Relaxed structures: CdZnO2

Biaxial strain was applied to CdZnO2 in the (0001) plane. Positive strain is tensile. Indices refer to the conventional cell of the ordered crystal (P3m1). The atoms and the rest of the lattice relaxed, so that the only stress is the imposed one.

CdZnO2 (P3m1), -1% biaxial strain in the (0001) plane, relaxed in PBE (GPAW):
{"group": "P3m1", "cell": {"a": 3.396, "c": 5.73}, "sites": [["Cd", "1b", "1/3", "2/3", 0.5115], ["O", "1a", 0, 0, 0.3468], ["O", "1b", "1/3", "2/3", 0.8981], ["Zn", "1a", 0, 0, 0.0042]]}

CdZnO2 (P3m1), +1% biaxial strain in the (0001) plane, relaxed in PBE (GPAW):
{"group": "P3m1", "cell": {"a": 3.465, "c": 5.624}, "sites": [["Cd", "1b", "1/3", "2/3", 0.5058], ["O", "1a", 0, 0, 0.3516], ["O", "1b", "1/3", "2/3", 0.9021], ["Zn", "1a", 0, 0, 0.0012]]}

CdZnO2 (P3m1), +2% biaxial strain in the (0001) plane, relaxed in PBE (GPAW):
{"group": "P3m1", "cell": {"a": 3.499, "c": 5.569}, "sites": [["Cd", "1b", "1/3", "2/3", 0.5027], ["O", "1a", 0, 0, 0.3542], ["O", "1b", "1/3", "2/3", 0.9041], ["Zn", "1a", 0, 0, 0.9997]]}

CdZnO2 (P3m1), +2% biaxial strain in the (0001) plane, other dimensions held, relaxed in PBE (GPAW):
{"group": "P3m1", "cell": {"a": 3.499, "c": 5.678}, "sites": [["Cd", "1b", "1/3", "2/3", 0.5047], ["O", "1a", 0, 0, 0.3522], ["O", "1b", "1/3", "2/3", 0.9013], ["Zn", "1a", 0, 0, 0.0023]]}
